Trigonal Ba2CuZn from first principles

The starting structure is a calculated one from the Open Quantum Materials Database.

Our DFT code relaxed the cell in r2SCAN, with our DFT code's soft PAW datasets, plane waves to 500 eV, Gaussian smearing of 0.1 eV. That geometry also served for the hybrid HSE06 (our DFT code). A copy was also relaxed with PBEsol (our DFT code) and the machine-learned potential MACE-MPA-0.

Computing times, on virtual CPUs of a shared AMD EPYC server
Method | k-points | One run
r2SCAN (our DFT code) | 9×9×9 | 2.1 min on 1 CPU
r2SCAN (VASP) | 9×9×9 | not given
PBEsol (our DFT code) | 9×9×9 | 65 s on 1 CPU
r2SCAN+SOC (our DFT code) | 9×9×9 | 1.9 min on 2 CPUs
MVS (VASP) | 9×9×9 | not given
HSE06 (our DFT code) | 9×9×9 | 74 s on 12 CPUs
MACE-MPA-0 | n/a | under 1 s on 1 CPU
One run is the wall time to compute the 4-atom cell from scratch, at fixed geometry with those k-points, plus any analysis of its bands, orbitals and charges, which differs between methods.

The Fermi velocity is from interpolated bands, which at times puts it 10 to 20% too low. HSE06 tends to make a metal's bands too wide and its moments too large, so a GGA is often nearer to measurement. The density of states is a broadened average over interpolated bands, and can be 20% or more from the value at the Fermi level itself.

Property | Method and value
Formation energy (eV/atom) | r2SCAN gives −0.120, PBEsol gives −0.106, MACE-MPA-0 gives −0.129
Volume per atom (Å³) | r2SCAN gives 37.79, PBEsol gives 35.36, MACE-MPA-0 gives 38.48
Bulk modulus (GPa) | PBEsol gives 16, MACE-MPA-0 gives 13
Density of states at E_F (states/eV per atom) | r2SCAN gives 0.86, HSE06 gives 0.73, PBEsol gives 0.83
Shear modulus (GPa) | PBEsol gives 6, MACE-MPA-0 gives 7
Debye temperature from elasticity (K) | PBEsol gives 118, MACE-MPA-0 gives 125
Highest phonon at Γ (cm⁻¹) | PBEsol gives 150, MACE-MPA-0 gives 121
Mean Fermi velocity (10⁵ m/s) | r2SCAN gives 3.8, HSE06 gives 4.7, PBEsol gives 3.9

It has no band gap in r2SCAN. It has none in HSE06 either.

At 0 K, PBEsol finds no imaginary vibration at the zone centre.

The crystal is trigonal (R3m). Its primitive cell in fractional coordinates:
a, b, c = 4.529, 4.529, 8.903 Å; α, β, γ = 90°, 104.74°, 120°
Cu 0.8369 0.4184 0.2553
Zn 0.5035 0.7517 0.2552
Ba 0.0035 0.0017 0.0052
Ba 0.337 0.1685 0.5055